Computed properties of MnNi2Au (Pmm2)

This crystal was derived from MnCo2Au (Pmm2; itself made from NiFe by substitution) by replacing Co by Ni.

We optimised the atoms and lattice with plane-wave PBE in VASP, keeping the symmetry. We then ran r2SCAN (VASP) on the result.

Computing times, on virtual CPUs of a shared server
Method | k-points | One run
PBE (VASP) | 13×12×7 | 2.9 min on 2 CPUs
r2SCAN (VASP) | 13×12×7 | 10 min on 4 CPUs
One run is the wall time to compute the 4-atom cell from scratch, at fixed geometry with those k-points, plus any analysis of its bands, orbitals and charges, which differs between methods.

The cell's proportions changed by 25% as it relaxed. The density of states is a broadened average over interpolated bands, and can be 20% or more from the value at the Fermi level itself. The formation energy's elemental references include antiferromagnetic fcc Mn. The Fermi velocity is from interpolated bands, which at times puts it 10 to 20% too low. Bulk MnNi2Au was computed with parallel spins. At its relaxed geometry under PBE, the lower of two antiparallel starts ends within 15 meV per magnetic atom, so the true order is left open.

The crystal is orthorhombic (Pmm2). Its primitive cell in JSON:
{"lattice_angstrom": [[2.7834, 0.0, 0.0], [0.0, 3.5424, 0.0], [0.0, 0.0, 5.4444]], "species": ["Mn", "Ni", "Ni", "Au"], "fractional": [[0.0, 0.0, 0.9718], [0.0, 0.0, 0.5251], [0.5, 0.5, 0.7456], [0.5, 0.5, 0.2576]]}

Formation energy (eV/atom): PBE gives −0.003
Spin moment per atom (μB): PBE gives 1.19, r2SCAN gives 1.33
Volume per atom (Å³): PBE gives 13.42
Density of states at E_F (states/eV per atom): PBE gives 0.93, r2SCAN gives 0.70
Mean Fermi velocity (10⁵ m/s): PBE gives 2.4, r2SCAN gives 3.2

It has no band gap in PBE, and the states at the Fermi level are mainly Ni d. The machine-learned potential SevenNet-0 has no result, as it relaxes the parent to another structure.